Relaxed structures from a DFT study of Ge on Ce's site in CeO2 (Fm-3m)

They can include metastable forms and reference structures, such as a clean host or a free molecule. Learned potentials proposed many of the starting structures, and made any amorphous part.

A periodic cell (Ce19GeO40, charge +4), relaxed in r2SCAN:
60
Lattice="-2.7188 5.4377 8.1565 8.1565 5.4377 2.7188 -8.1565 5.4377 -2.7188" pbc="T T T"
O -6.847 6.754 -1.415
O -4.184 4.036 -1.276
O -4.112 6.777 -1.288
Ge 0.046 0.921 0.028
Ce 0.028 5.395 0.04
Ce -2.751 2.733 0.066
Ce -5.404 5.467 0.059
Ce -2.699 8.069 0.134
O 1.095 9.408 0.979
O 1.473 4.037 1.406
O -1.325 6.667 1.39
O -6.77 6.816 1.367
O -4.055 6.762 1.432
O 1.426 6.751 1.397
O -4.139 9.48 1.36
O -1.325 4.004 1.496
O -4.056 4.077 1.456
O -1.553 9.293 1.595
Ce -5.444 8.149 2.745
Ce -0.069 8.097 2.746
Ce -2.72 10.784 2.706
Ce 0.037 2.747 2.816
Ce -2.704 5.388 2.812
Ce 2.767 5.413 2.75
O 1.372 9.51 3.914
O 6.922 6.72 3.999
O -1.355 12.179 4.018
O 1.363 4.109 4.115
O -4.063 6.774 4.138
O -1.345 6.776 4.124
O 1.377 6.791 4.125
O 4.128 6.793 4.082
O -6.996 9.49 4.122
O -4.143 9.476 4.114
O -4.095 12.154 4.058
O -1.361 9.485 4.179
O -1.334 4.033 4.344
Ce -2.733 13.369 5.341
Ce 0.08 5.499 5.42
Ce 2.735 8.137 5.44
Ce -2.725 8.187 5.433
Ce 0.013 10.84 5.421
Ce -5.482 10.843 5.486
O 1.374 9.512 6.735
O 1.366 6.803 6.834
O -1.349 9.541 6.848
O -4.118 12.164 6.776
O 1.404 12.184 6.816
O -1.318 12.306 6.784
O -3.949 6.646 6.897
O -1.396 6.803 6.906
O -4.116 9.442 6.86
O 4.087 9.45 6.956
O -3.284 14.607 7.325
O -2.186 15.355 7.867
Ce 2.746 10.884 8.124
Ce 0.11 8.206 8.186
Ce 0.104 13.428 8.207
O 1.627 9.484 9.499
O 1.444 12.21 9.513

A periodic cell (Ce38GeO78, charge +4), relaxed in r2SCAN:
117
Lattice="-8.1565 5.4377 8.1565 -8.1565 -8.1565 5.4377 8.1565 5.4377 8.1565" pbc="T T T"
O -1.577 -1.541 1.596
Ce -2.718 -0.042 2.725
O -1.358 1.381 4.022
O 1.393 1.39 4.033
O -4.076 -4.071 4.091
O -4.069 -1.357 4.073
O -4.082 1.367 4.085
O -1.341 -1.352 4.182
Ce -5.37 -5.363 5.427
Ce -5.417 -0.027 5.412
Ce 0.005 0.014 5.415
Ce -2.717 2.713 5.409
Ce 2.748 2.733 5.442
Ce -2.709 -2.707 5.469
O -6.86 -6.824 6.687
O -1.343 1.359 6.749
O -6.781 -4.073 6.794
O -4.06 -4.074 6.803
O -4.069 -1.363 6.791
O -6.795 -1.315 6.788
O -4.035 1.331 6.8
O 1.359 1.369 6.759
O -6.759 1.479 6.774
O -4.29 4.067 6.776
O -1.424 4.082 6.792
O 1.418 4.087 6.793
O 4.307 4.092 6.79
O -1.334 -1.368 6.854
O -7.648 4.503 7.85
Ce -2.68 -0.016 8.134
Ce -0.007 2.727 8.121
Ce -8.149 -5.379 8.215
Ce -5.446 -2.697 8.156
Ce -8.153 -0.005 8.156
Ce -5.32 2.567 8.182
O -7.083 3.974 9.099
O -9.505 -4.076 9.521
O -6.798 -4.055 9.525
O -4.088 -4.054 9.508
O -9.507 -1.373 9.51
O -4.071 -1.364 9.516
O -1.353 -1.35 9.546
O -6.802 -1.341 9.512
O -9.49 1.288 9.511
O -4.04 1.335 9.513
O -1.334 1.371 9.486
O 1.367 1.367 9.477
O -4.194 4.058 9.532
O -1.427 4.08 9.495
O 1.305 4.077 9.495
O 3.985 4.087 9.497
O -6.75 1.363 9.556
Ce -2.769 -2.663 10.821
Ce 0.01 0.064 10.798
Ce -0.008 5.39 10.825
Ce -8.158 -2.699 10.879
Ce -10.857 -0.013 10.886
Ce -5.462 0.002 10.896
Ce -8.254 2.676 10.918
Ce -2.723 2.722 10.883
Ce 2.707 2.727 10.871
Ce -5.405 5.486 10.899
O -6.787 4.089 12.035
O -12.245 -1.35 12.216
O -9.525 -1.367 12.242
O -6.796 -1.356 12.24
O -4.055 -1.329 12.219
O -1.377 1.299 12.211
O 1.359 1.344 12.211
O -4.104 1.391 12.233
O -1.359 4.031 12.225
O -4.081 4.109 12.236
O 1.363 4.055 12.227
O 1.358 6.75 12.189
O -4.076 6.81 12.232
O -1.359 6.75 12.185
O -1.259 -1.487 12.3
O -9.535 1.353 12.263
O -6.83 1.361 12.3
Ce -0.008 7.98 13.464
Ce -10.902 -2.715 13.594
Ce -5.426 -2.709 13.598
Ge 0.024 -1.772 13.573
Ce -8.156 -0.014 13.628
Ce -2.78 0.045 13.594
Ce -5.452 2.731 13.586
Ce 0.003 2.719 13.582
Ce -2.73 5.42 13.601
O -1.241 -1.407 14.839
O -9.535 -1.369 14.933
O -6.771 -1.363 14.939
O -4.087 1.366 14.931
O -6.802 4.079 14.888
O -4.078 4.081 14.948
O -1.345 4.072 14.948
O -1.391 6.795 14.898
O -12.258 -1.346 14.96
O -4.03 -1.34 14.96
O -1.364 1.336 14.951
O -9.501 1.36 15.03
O -4.097 6.807 14.972
O -6.794 1.364 15.064
O -0.589 9.206 15.46
Ce -10.879 0.004 16.318
Ce -5.413 -0.007 16.313
Ce -8.149 2.716 16.341
Ce -2.697 2.727 16.293
Ce -5.433 5.46 16.267
Ce -2.726 8.12 16.419
O -4.057 1.388 17.648
O -6.776 4.09 17.649
O -4.069 4.087 17.664
O -4.059 6.8 17.687
O -9.531 1.331 17.825
O -6.773 1.34 17.901
Ce -5.355 2.796 18.943
O -6.86 4.07 20.437

A periodic cell (Ce38GeO78, charge -2), relaxed in r2SCAN:
117
Lattice="-8.1565 5.4377 8.1565 -8.1565 -8.1565 5.4377 8.1565 5.4377 8.1565" pbc="T T T"
O -1.391 -1.411 1.387
Ce -2.696 0.019 2.693
O -4.08 -4.076 4.074
O -4.081 -1.356 4.084
O -1.357 -1.361 4.086
O -1.355 1.348 4.131
O -4.079 1.376 4.077
O 1.354 1.35 4.124
Ce -5.469 -5.454 5.441
Ce -2.726 -2.714 5.431
Ce -5.434 0.01 5.434
Ce -0.002 0.001 5.438
Ce -2.721 2.721 5.437
Ce 2.719 2.725 5.438
O -4.081 -4.076 6.805
O -6.804 -4.032 6.794
O -4.079 -1.36 6.798
O -1.365 -1.358 6.788
O -6.793 -1.333 6.801
O -6.794 1.371 6.792
O -4.074 1.355 6.794
O -1.359 1.362 6.823
O 1.357 1.364 6.821
O -6.828 4.094 6.828
O -4.089 4.075 6.798
O -1.362 4.077 6.799
O 1.354 4.076 6.798
O 4.084 4.081 6.801
O -6.695 -6.696 6.902
Ce -8.162 -5.457 8.132
Ge -8.051 5.067 8.083
Ce -5.439 -2.72 8.158
Ce -8.157 0.006 8.154
Ce -2.715 -0.001 8.164
Ce -5.436 2.718 8.163
Ce -0.004 2.712 8.171
Ce 2.712 5.441 8.16
O -9.524 -4.083 9.519
O -6.793 -4.077 9.52
O -4.08 -4.071 9.517
O -9.516 -1.371 9.517
O -6.798 -1.363 9.518
O -1.35 -1.367 9.474
O -4.076 -1.347 9.522
O -9.512 1.333 9.511
O -6.794 1.353 9.517
O -4.076 1.36 9.518
O -1.367 1.361 9.529
O 1.365 1.364 9.524
O -6.829 4.073 9.47
O -4.09 4.077 9.518
O -1.366 4.08 9.52
O 1.345 4.08 9.522
O 4.06 4.083 9.514
Ce -8.16 -2.725 10.871
Ce -2.698 -2.693 10.903
Ce -10.878 0 10.877
Ce -5.439 -0.001 10.881
Ce -0.005 -0.016 10.909
Ce -8.171 2.733 10.864
Ce -2.722 2.722 10.885
Ce 2.718 2.722 10.881
Ce -0.005 5.45 10.875
Ce -5.464 5.466 10.854
O -1.472 -1.246 12.126
O -12.202 -1.367 12.237
O -9.51 -1.36 12.232
O -6.816 -1.359 12.232
O -4.125 -1.367 12.243
O -9.525 1.357 12.234
O -6.797 1.355 12.239
O -4.083 1.365 12.229
O -1.354 1.412 12.248
O 1.352 1.397 12.246
O -6.798 4.075 12.211
O -4.078 4.084 12.24
O -1.365 4.109 12.234
O 1.362 4.102 12.233
O -4.085 6.813 12.23
O -1.369 6.808 12.229
O 1.358 6.803 12.229
Ce -10.878 -2.717 13.595
Ce -8.16 0.001 13.591
Ce -2.693 -0.018 13.6
Ce -5.436 2.722 13.584
Ce -0.002 2.735 13.598
Ce -2.728 5.449 13.593
Ce -0.012 8.165 13.594
O -12.196 -1.368 14.945
O -4.128 -1.366 14.949
O -9.52 1.362 14.949
O -6.794 4.08 14.934
O -4.085 6.797 14.948
O -1.361 6.798 14.948
O -9.51 -1.354 14.951
O -6.815 -1.352 14.953
O -6.798 1.363 14.953
O -4.081 1.364 14.958
O -1.353 1.411 14.951
O -4.081 4.08 14.953
O -1.365 4.103 14.957
O -1.332 9.505 14.971
O -1.48 -1.24 15.075
Ce -10.882 0.01 16.313
Ce -5.436 0.008 16.313
Ce -8.158 2.723 16.31
Ce -2.719 2.717 16.31
Ce -5.441 5.444 16.316
Ce -2.71 8.175 16.323
O -6.799 4.075 17.634
O -9.516 1.363 17.674
O -6.798 1.362 17.681
O -4.078 1.37 17.672
O -4.079 4.093 17.672
O -4.078 6.802 17.677
Ce -5.452 2.751 19.044
O -6.713 4.154 20.307

A periodic cell (Ce38GeO78, charge +3, atomic moments summing to 0.9 μB), relaxed in r2SCAN:
117
Lattice="-8.1565 5.4377 8.1565 -8.1565 -8.1565 5.4377 8.1565 5.4377 8.1565" pbc="T T T"
O -1.287 -1.329 1.262
Ce -2.761 -0.045 2.777
O -1.379 1.369 3.89
O -4.08 -4.074 4.079
O -4.077 -1.352 4.08
O -1.386 -1.37 4.081
O -4.088 1.348 4.092
O 1.34 1.376 4.148
Ce -5.46 -5.444 5.445
Ce -5.445 0.009 5.449
Ce -0.006 0.012 5.427
Ce -2.72 2.735 5.409
Ce 2.711 2.711 5.449
Ce -2.73 -2.744 5.465
O -1.361 1.361 6.71
O -4.087 -4.085 6.802
O -6.82 -3.984 6.788
O -4.074 -1.355 6.792
O -6.807 -1.309 6.798
O -6.789 1.405 6.785
O -4.061 1.357 6.815
O 1.35 1.364 6.813
O -4.128 4.066 6.772
O -1.375 4.083 6.791
O 1.368 4.098 6.799
O 4.088 4.067 6.794
O -1.359 -1.36 6.882
O -6.922 4.133 6.883
O -6.662 -6.607 6.958
Ce -5.438 -2.685 8.132
Ce -5.383 2.697 8.146
Ce 0.006 2.739 8.128
Ge -8.182 4.593 8.138
Ce -8.055 -5.36 8.196
Ce -8.158 0.019 8.157
Ce -2.706 0.004 8.16
O -6.915 4.182 9.405
O -9.483 -4.051 9.532
O -6.774 -4.051 9.514
O -4.078 -4.074 9.514
O -4.084 -1.377 9.5
O -9.513 -1.335 9.516
O -6.798 -1.316 9.517
O -4.05 1.338 9.516
O -9.517 1.386 9.529
O -6.771 1.412 9.533
O -1.327 1.368 9.459
O 1.382 1.373 9.517
O -4.12 4.05 9.509
O -1.368 4.078 9.507
O 1.383 4.092 9.502
O 4.112 4.083 9.531
O -1.356 -1.38 9.757
Ce -2.791 -2.795 10.796
Ce 0.107 0.072 10.822
Ce -2.723 2.731 10.848
Ce -8.147 -2.692 10.885
Ce -10.875 0.002 10.888
Ce -5.43 0.009 10.86
Ce -8.162 2.68 10.927
Ce 2.72 2.73 10.888
Ce 0.015 5.42 10.855
Ce -5.449 5.501 10.852
O -12.219 -1.37 12.231
O -9.477 -1.355 12.236
O -6.699 -1.354 12.238
O -3.871 -1.337 12.223
O -1.392 1.194 12.208
O -6.813 1.36 12.247
O -4.122 1.411 12.232
O 1.347 1.424 12.23
O -1.366 4.006 12.222
O -6.816 4.086 12.178
O -4.084 4.108 12.221
O 1.358 4.102 12.237
O -1.359 6.749 12.219
O -4.091 6.814 12.223
O 1.351 6.808 12.22
O -9.516 1.357 12.256
O -0.697 -1.746 13.418
Ce -0.007 8.108 13.532
Ce -10.871 -2.72 13.584
Ce -5.405 -2.712 13.6
Ce -8.138 -0.002 13.613
Ce -2.846 0.173 13.609
Ce -0.004 2.735 13.595
Ce -5.476 2.774 13.586
Ce -2.731 5.422 13.574
O -1.204 -1.369 14.62
O -12.179 -1.385 14.933
O -9.472 -1.364 14.945
O -6.728 -1.358 14.947
O -4.118 1.401 14.942
O -6.817 4.09 14.909
O -4.084 4.092 14.947
O -4.085 6.793 14.946
O -1.37 6.831 14.946
O -3.963 -1.329 14.979
O -1.398 1.336 14.965
O -9.515 1.358 14.965
O -6.813 1.373 14.99
O -1.358 4.089 14.954
O -1.305 9.586 15.006
Ce -10.877 -0.026 16.285
Ce -5.437 0.015 16.332
Ce -8.153 2.709 16.33
Ce -2.712 2.749 16.335
Ce -5.432 5.436 16.291
Ce -2.77 8.103 16.314
O -6.791 4.087 17.609
O -9.536 1.318 17.678
O -6.795 1.356 17.718
O -4.068 1.369 17.661
O -4.079 4.087 17.678
O -4.075 6.803 17.663
Ce -5.448 2.766 19.043
O -6.757 4.193 20.283

A periodic cell (Ce19GeO40, charge +4), relaxed in HSE06:
60
Lattice="-2.7188 5.4377 8.1565 8.1565 5.4377 2.7188 -8.1565 5.4377 -2.7188" pbc="T T T"
O -4.217 4.012 -1.271
O -4.108 6.717 -1.336
Ce -2.795 8.113 0.003
Ce -2.694 2.724 0.051
Ce -5.299 5.442 0.14
O -1.383 9.547 1.333
O 1.398 4.007 1.419
O -4.063 4.099 1.427
O -6.841 6.761 1.372
O -4.092 6.784 1.422
O -1.387 6.781 1.356
O 1.366 6.829 1.379
O 4.141 6.779 1.394
O -4.1 9.512 1.358
O -1.379 4.042 1.488
O 1.867 2.727 1.859
Ge 7.402 5.343 2.792
Ce -2.718 5.432 2.806
Ce 2.792 5.449 2.799
Ce -0.067 8.052 2.777
Ce -5.454 8.18 2.755
Ce -2.738 10.83 2.812
Ce -0.135 2.764 2.925
O 1.377 9.496 3.722
O -1.326 6.758 4.038
O 7.052 6.643 4.067
O 1.415 6.805 4.11
O 4.181 6.793 4.108
O -6.78 9.469 4.131
O -4.071 9.515 4.104
O -1.355 9.462 4.111
O -4.068 12.219 4.117
O -1.415 12.22 4.104
O 1.335 4.127 4.157
O -4.061 6.794 4.174
O -1.377 4.052 4.304
O -9.468 9.672 4.395
Ce 2.788 8.118 5.433
Ce -0.029 10.897 5.4
Ce 0.068 5.502 5.488
Ce -2.672 8.14 5.499
Ce -5.462 10.831 5.46
Ce -2.789 13.564 5.491
O -9.856 10.268 5.642
O 1.377 9.508 6.609
O -1.146 7.032 6.653
O 1.465 6.779 6.811
O -1.387 9.661 6.828
O -4.11 12.202 6.825
O 1.352 12.212 6.826
O -1.378 12.334 6.797
O -4.127 9.452 6.865
O 4.074 9.49 6.871
O -3.99 6.618 6.983
Ce 0.13 8.213 7.958
Ce -2.778 10.935 8.124
Ce 2.743 10.868 8.15
Ce 0.109 13.475 8.158
O 1.443 9.521 9.422
O 4.127 9.533 9.664

A periodic cell (Ce19GeO40, charge +3, net moment 1 μB), relaxed in HSE06:
60
Lattice="-2.7188 5.4377 8.1565 8.1565 5.4377 2.7188 -8.1565 5.4377 -2.7188" pbc="T T T"
O -4.223 6.871 -1.3
Ce -2.67 2.712 0.048
Ce -2.767 8.079 0.048
Ce -5.344 5.311 0.095
O -6.795 6.824 1.096
O -1.152 9.761 1.052
O 1.376 3.91 1.354
O -4.05 4.015 1.363
O 4.079 4.188 1.394
O -1.337 4.254 1.389
O -4.069 6.726 1.441
O 1.385 6.681 1.358
O -3.985 9.45 1.383
O -1.363 6.969 1.468
O 1.588 9.347 1.575
Ce 2.749 5.456 2.734
Ce -5.432 8.175 2.698
Ce 0.093 8.182 2.728
Ce -2.692 10.953 2.678
Ce -0.086 2.805 2.782
Ce -2.697 5.472 2.784
O -1.392 9.518 3.91
O -1.306 4.065 4.149
O 1.397 4.139 4.117
O 4.068 6.743 4.051
O 1.375 6.815 4.072
O -4.077 6.891 4.134
O -6.92 9.527 4.087
O -4.131 9.568 4.094
O -4.08 12.278 4.074
O 1.366 9.537 4.194
O -9.857 9.686 4.228
O -1.366 12.221 4.157
O -1.344 6.8 4.311
O 6.692 7.051 4.268
Ce -2.741 8.283 5.332
Ce 0.075 5.433 5.413
Ce -5.47 10.865 5.444
Ce 0.007 10.922 5.401
Ce -2.747 13.531 5.424
Ce 2.744 8.157 5.454
O -1.298 9.546 6.708
O 1.375 12.251 6.667
O 1.322 6.826 6.794
O -4.008 9.347 6.805
O -6.678 9.584 6.807
O 4.125 9.585 6.765
O -4.138 12.087 6.843
O -1.37 12.313 6.828
O -3.93 6.427 6.938
O 1.429 9.563 6.854
O -1.356 6.857 7.283
Ce 2.722 10.928 8.099
Ce 0.193 8.369 8.193
Ce -2.698 10.867 8.16
Ce -0.003 13.604 8.218
O -1.774 6.405 8.432
O 3.922 9.308 9.4
O 1.426 12.322 9.451
Ge 4.994 10.42 10.432

A periodic cell (Ce19GeO40, charge +2), relaxed in HSE06:
60
Lattice="-2.7188 5.4377 8.1565 8.1565 5.4377 2.7188 -8.1565 5.4377 -2.7188" pbc="T T T"
O -4.232 6.851 -1.297
Ce 0.024 5.438 0.011
Ce -2.754 8.116 0.015
Ce -2.67 2.704 0.054
Ce -5.343 5.314 0.089
O -6.794 6.821 1.067
O -1.09 9.839 1.063
O 1.364 3.889 1.369
O -4.049 4.02 1.371
O 4.062 4.14 1.386
O -1.344 4.288 1.405
O -4.068 6.734 1.447
O 1.372 6.655 1.38
O -1.365 7.007 1.44
O -3.964 9.454 1.386
O 1.609 9.312 1.595
Ce 2.736 5.434 2.738
Ce -5.43 8.167 2.713
Ce 0.084 8.183 2.742
Ce -2.676 10.954 2.693
Ce -0.088 2.819 2.793
Ce -2.699 5.498 2.79
O -1.385 9.518 3.938
O 1.406 4.132 4.134
O 4.046 6.739 4.053
O 1.358 6.825 4.098
O -6.92 9.511 4.106
O -4.141 9.554 4.099
O -4.046 12.265 4.077
O -1.319 4.072 4.165
O -1.347 6.803 4.248
O -4.077 6.876 4.156
O 1.371 9.543 4.211
O -9.822 9.677 4.216
O -1.353 12.231 4.184
O 6.651 7.089 4.308
Ce -2.727 8.232 5.407
Ce 0.003 10.92 5.414
Ce 0.042 5.448 5.472
Ce 2.744 8.143 5.468
Ce -5.451 10.85 5.453
Ce -2.751 13.556 5.457
O -1.311 9.601 6.731
O 1.378 12.226 6.671
O 1.389 6.795 6.817
O -4.006 9.359 6.823
O -6.669 9.565 6.82
O 4.108 9.572 6.779
O -4.136 12.115 6.834
O -3.95 6.476 6.931
O 1.396 9.518 6.865
O -1.373 12.337 6.854
O -1.321 6.881 6.984
Ce 2.711 10.886 8.126
Ce 0.099 8.273 8.164
Ce -0.003 13.593 8.23
O -1.718 6.456 8.305
O 3.97 9.378 9.446
O 1.416 12.294 9.465
Ge 5.113 10.556 10.482

A periodic cell (Ce19GeO40, charge +1, net moment 1 μB), relaxed in HSE06:
60
Lattice="-2.7188 5.4377 8.1565 8.1565 5.4377 2.7188 -8.1565 5.4377 -2.7188" pbc="T T T"
O -7.143 6.574 -1.552
O -4.214 6.841 -1.331
Ce -2.742 8.148 -0.069
Ce -2.695 2.727 0.047
Ce -5.422 5.419 -0.009
O -1.15 9.916 1.164
O 1.342 3.918 1.342
O -4.084 4.031 1.309
O 4.021 4.125 1.347
O -6.763 6.874 1.258
O -1.327 7.038 1.295
O -1.336 4.291 1.432
O -4.076 6.736 1.421
O 1.423 6.657 1.371
O 1.516 9.336 1.373
O -3.967 9.444 1.355
Ce 2.744 5.393 2.711
Ce -2.728 5.478 2.738
Ce -5.423 8.155 2.715
Ce 0.011 8.163 2.687
Ce -2.72 10.924 2.707
Ce -0.036 2.75 2.755
Ge 8.06 5.557 2.899
O -1.353 6.743 3.965
O -1.386 9.448 3.979
O 1.359 9.584 4.044
O 1.43 4.155 4.077
O 3.99 6.726 4.051
O 1.314 6.871 4.084
O -6.919 9.443 4.052
O -4.144 9.559 4.067
O -4.023 12.281 4.054
O -4.068 6.838 4.223
O -1.328 12.155 4.156
O -1.323 4.032 4.309
O 6.556 7.117 4.34
O -9.833 9.885 4.714
Ce 0.067 5.538 5.407
Ce -2.654 8.162 5.426
Ce 2.732 8.163 5.412
Ce -5.446 10.814 5.425
Ce 0.024 10.905 5.41
Ce -2.783 13.527 5.426
O -1.121 7.052 6.555
O 4.1 9.564 6.7
O 1.39 12.161 6.734
O 1.47 6.724 6.803
O -4.028 9.314 6.817
O 1.378 9.45 6.789
O -6.727 9.556 6.787
O -1.343 9.692 6.768
O -4.114 12.036 6.78
O -1.356 12.433 6.827
O -3.792 6.479 7.149
Ce -0.014 8.168 8.092
Ce 2.753 10.79 8.152
Ce -2.701 10.883 8.16
Ce 0.095 13.517 8.189
O 3.881 9.227 9.292
O 1.509 12.268 9.472

A periodic cell (Ce19GeO40), relaxed in HSE06:
60
Lattice="-2.7188 5.4377 8.1565 8.1565 5.4377 2.7188 -8.1565 5.4377 -2.7188" pbc="T T T"
O -7.084 6.456 -1.665
O -4.199 6.851 -1.314
Ce -2.741 8.154 -0.05
Ge 0 0.001 0
Ce -2.704 2.72 0.041
Ce -5.447 5.376 -0.006
Ce 0.001 5.438 0
O -1.052 9.858 1.072
O -6.778 6.853 1.226
O 1.313 3.868 1.349
O -4.098 4.026 1.302
O -1.347 7.008 1.313
O 3.987 4.143 1.389
O -1.361 4.27 1.392
O 1.392 6.607 1.363
O -4.088 6.75 1.433
O -3.943 9.46 1.377
O 1.617 9.217 1.609
Ce -0.05 2.724 2.744
Ce 2.725 5.399 2.733
Ce -2.731 5.479 2.725
Ce -5.437 8.157 2.72
Ce 0.041 8.158 2.706
Ce -2.711 10.937 2.708
O -1.387 6.735 3.987
O -1.403 9.464 3.956
O 1.432 4.127 4.091
O 3.983 6.731 4.057
O 1.301 6.851 4.101
O -6.931 9.461 4.061
O -4.15 9.564 4.068
O -4.018 12.289 4.057
O -1.315 4.027 4.201
O -4.094 6.854 4.213
O 1.338 9.584 4.175
O -1.33 12.171 4.17
O 6.549 7.098 4.335
O -9.821 9.856 4.369
Ce -0.006 5.501 5.45
Ce -2.666 8.161 5.415
Ce 2.72 8.157 5.439
Ce -5.441 10.836 5.425
Ce 0.014 10.916 5.434
Ce -2.757 13.595 5.451
O -1.11 7.097 6.541
O 4.101 9.584 6.702
O 1.371 12.188 6.725
O 1.456 6.731 6.82
O -4.03 9.307 6.808
O -6.704 9.58 6.769
O -1.355 9.707 6.767
O -4.108 12.046 6.795
O -1.369 12.446 6.844
O 1.381 9.463 6.857
O -3.788 6.458 7.102
Ce -0.013 8.156 8.118
Ce 2.73 10.814 8.163
Ce 0.024 13.591 8.209
O 3.823 9.217 9.267
O 1.483 12.288 9.473

A periodic cell (Ce19GeO40, charge -1, net moment 1 μB), relaxed in HSE06:
60
Lattice="-2.7188 5.4377 8.1565 8.1565 5.4377 2.7188 -8.1565 5.4377 -2.7188" pbc="T T T"
O -6.69 6.921 -1.23
Ce -2.766 2.761 -0.003
Ce -5.486 5.438 -0.021
Ce -2.766 8.116 -0.003
O -1.387 4.059 1.343
O 1.331 4.109 1.345
O -1.387 6.819 1.342
O 1.33 6.766 1.345
O -1.375 9.593 1.281
O -4.098 4.077 1.373
O 4.061 4.072 1.366
O -6.823 6.791 1.408
O -4.098 6.799 1.374
O 4.061 6.804 1.366
O -4.091 9.512 1.37
O 1.467 9.392 1.489
Ce 0.044 2.709 2.698
Ce -2.724 5.438 2.724
Ce 2.699 5.438 2.713
Ge 7.436 5.439 2.719
Ce -5.449 8.16 2.734
Ce 0.044 8.168 2.698
Ce -2.759 10.876 2.753
O -9.397 9.398 3.946
O -1.378 4.094 4.03
O 6.782 6.723 4
O -1.378 6.783 4.03
O -1.364 9.506 4.048
O -1.364 12.246 4.049
O 1.356 4.069 4.066
O -4.096 6.799 4.116
O 1.357 6.808 4.066
O 4.066 6.802 4.089
O -6.754 9.525 4.086
O -4.061 9.517 4.077
O 1.334 9.523 4.127
O -4.061 12.234 4.077
Ce -2.664 8.131 5.447
Ce -5.426 10.876 5.435
Ce -0.014 10.876 5.443
Ce -2.664 13.621 5.447
Ce -0.027 5.438 5.46
Ce 2.707 8.154 5.453
O -1.242 6.916 6.665
O 1.402 6.789 6.806
O -6.769 9.534 6.795
O -4.078 9.487 6.788
O -1.382 9.541 6.791
O 1.344 9.517 6.808
O 4.06 9.514 6.835
O -6.77 12.218 6.795
O -1.382 12.209 6.791
O 1.344 12.234 6.808
O -4.079 12.265 6.789
O -4.097 6.72 6.877
Ce -2.73 10.876 8.146
Ce 2.667 10.876 8.129
Ce -0.039 8.117 8.156
Ce -0.038 13.634 8.156
O 4.061 9.594 9.596

A periodic cell (Ce19GeO40, charge -2), relaxed in HSE06:
60
Lattice="-2.7188 5.4377 8.1565 8.1565 5.4377 2.7188 -8.1565 5.4377 -2.7188" pbc="T T T"
O -6.69 6.92 -1.226
Ce -2.738 2.721 -0.006
Ce -5.475 5.438 -0.017
Ce -0.015 5.438 -0.006
Ce -2.736 8.156 -0.006
O -1.386 4.074 1.338
O -1.384 6.801 1.338
O -4.098 4.075 1.358
O 1.322 4.106 1.356
O 4.038 4.079 1.371
O -6.817 6.79 1.414
O -4.097 6.802 1.36
O 1.322 6.769 1.355
O 4.04 6.798 1.37
O -4.119 9.516 1.363
O -1.419 9.519 1.357
O 1.468 9.392 1.495
Ce 0.012 2.702 2.702
Ce -2.73 5.438 2.714
Ce 2.693 5.439 2.715
Ge 7.717 5.449 2.716
Ce -5.452 8.157 2.729
Ce 0.011 8.175 2.701
Ce -2.732 10.874 2.712
O -9.403 9.394 3.943
O -1.386 4.092 4.027
O -1.385 6.786 4.027
O 1.337 4.073 4.075
O -4.093 6.797 4.081
O 1.338 6.804 4.074
O 4.039 6.799 4.083
O 6.742 6.792 4.071
O -6.757 9.524 4.084
O -4.063 9.515 4.071
O -1.36 9.515 4.079
O 1.338 9.524 4.134
O -4.064 12.235 4.071
O -1.36 12.238 4.078
Ce -2.691 8.136 5.445
Ce 2.705 8.157 5.448
Ce -5.43 10.876 5.435
Ce -0.011 10.876 5.45
Ce -2.692 13.616 5.446
Ce -0.031 5.438 5.459
O -1.249 6.918 6.663
O -4.136 6.789 6.806
O 1.398 6.79 6.803
O -6.765 9.529 6.787
O -4.07 9.507 6.784
O -1.374 9.541 6.807
O 1.348 9.514 6.82
O 4.064 9.515 6.798
O -6.766 12.224 6.788
O -4.07 12.242 6.785
O -1.374 12.209 6.806
O 1.348 12.236 6.82
Ce -0.032 8.126 8.162
Ce 2.705 10.874 8.163
Ce -0.033 13.625 8.162
O 4.018 9.52 9.52

A periodic cell (Ce19GeO40, charge +1, net moment 1 μB), relaxed in HSE06:
60
Lattice="-2.7188 5.4377 8.1565 8.1565 5.4377 2.7188 -8.1565 5.4377 -2.7188" pbc="T T T"
O -7.405 6.435 -1.689
O -4.298 6.843 -1.324
Ce -2.682 2.717 0.018
Ce 0 5.444 0.015
Ce -2.752 8.137 -0.039
Ce -5.401 5.347 0.061
O -1.153 9.75 1.024
O -6.769 6.868 1.234
O -4.08 4.023 1.313
O -1.34 6.96 1.336
O 1.333 3.891 1.361
O -1.365 4.223 1.419
O 4.004 4.156 1.391
O 1.392 6.635 1.372
O -4.073 6.744 1.432
O -3.969 9.463 1.388
O 1.607 9.265 1.597
Ce 2.749 5.42 2.741
Ce -2.713 5.486 2.741
Ce -5.428 8.173 2.729
Ce 0.067 8.153 2.708
Ce -2.698 10.912 2.728
Ce -0.032 2.804 2.816
O -1.386 9.491 3.948
O -1.348 6.764 4.013
O 1.428 4.15 4.102
O 4.113 6.748 4.078
O 1.37 6.864 4.096
O -6.935 9.495 4.089
O -4.132 9.578 4.076
O -4.023 12.278 4.068
O -1.313 4.064 4.221
O -4.074 6.866 4.188
O 6.79 6.988 4.237
O 1.355 9.589 4.183
O -1.342 12.212 4.152
O -9.86 9.839 4.36
Ce -2.648 8.173 5.408
Ce -5.451 10.845 5.428
Ce 0.019 10.941 5.428
Ce 0.011 5.531 5.465
Ce 2.748 8.163 5.451
Ce -2.764 13.597 5.458
O -1.127 7.094 6.589
O 4.109 9.583 6.714
O 1.375 12.214 6.726
O 1.462 6.763 6.818
O -4.01 9.295 6.828
O 1.383 9.488 6.849
O -6.673 9.568 6.801
O -1.342 9.717 6.762
O -4.145 12.046 6.815
O -1.375 12.442 6.846
O -3.875 6.42 7.015
Ce 0.022 8.229 8.089
Ce 2.732 10.831 8.153
Ce 0.024 13.597 8.222
O 3.834 9.224 9.288
O 1.462 12.3 9.488
Ge 5.265 10.763 10.776
